Computed properties of DyNi4Sn (Cmmm)

DyNi4Sn was built from YNi4Si (Cmmm) by replacing Si by Sn, then replacing Y by Dy.

PBEsol: plane-wave DFT, gave the structure
PET-OMat-S: machine-learned potential, relaxed for itself

Computing times, on virtual CPUs of a shared AMD EPYC server
Method | k-points | One run
PBEsol | 9×9×10 | 2.9 min on 2 CPUs
PET-OMat-S | n/a | under 1 s on 1 CPU
PBEsol+DMFT (w2dynamics) | 8×8×8 | not given
One run is the wall time to compute the 6-atom cell from scratch, at fixed geometry with those k-points, plus any analysis of its bands, orbitals and charges, which differs between methods. DMFT's k-points and times are for primitive cells, which can have fewer atoms, and one run covers its bands and all the iterations of its loop.

PBEsol: Without U the 4f levels lie too near the Fermi level. The density of states is a broadened average over interpolated bands, and can be 20% or more from the value at the Fermi level itself. The spins were started parallel, and another order may lie lower.

data_DyNi4Sn
_symmetry_space_group_name_H-M 'Cmmm'
_symmetry_Int_Tables_number 65
_cell_length_a 4.969
_cell_length_b 8.791
_cell_length_c 4.052
_cell_angle_alpha 90
_cell_angle_beta 90
_cell_angle_gamma 90
loop_
_atom_site_label
_atom_site_fract_x
_atom_site_fract_y
_atom_site_fract_z
Sn1 0 0.5 0.5
Ni1 0.25 0.25 0.5
Ni2 0 0.3133 0
Dy1 0 0 0

Property | Method and value
Formation energy (eV/atom) | PBEsol gives −0.396, PET-OMat-S gives −0.390
Spin moment per atom (μB) | PBEsol gives 0.80
Volume per atom (Å³) | PBEsol gives 14.75, PET-OMat-S gives 15.19
Bulk modulus (GPa) | PET-OMat-S gives 134
Density of states at E_F (states/eV per atom) | PBEsol gives 1.91

It has no band gap in PBEsol, and the states at the Fermi level are mainly Dy f and Ni d. r2SCAN in a DFT program has no result, as it didn't converge within the allowed steps. The hybrid HSE12 in a DFT program has no result, as its electronic state failed the program's own checks. Dynamical mean-field theory (PBEsol+DMFT in w2dynamics; U = 8.5 eV and J = 0.93 eV on Ni d; no 4f states) describes the paramagnet at 600 K. Such results depend on U and J. The paramagnet is a Fermi liquid. It has a mass enhancement of 1.4 and no large unscreened d moment.

At 0 K, PET-OMat-S finds no imaginary vibration in a supercell of 48 atoms.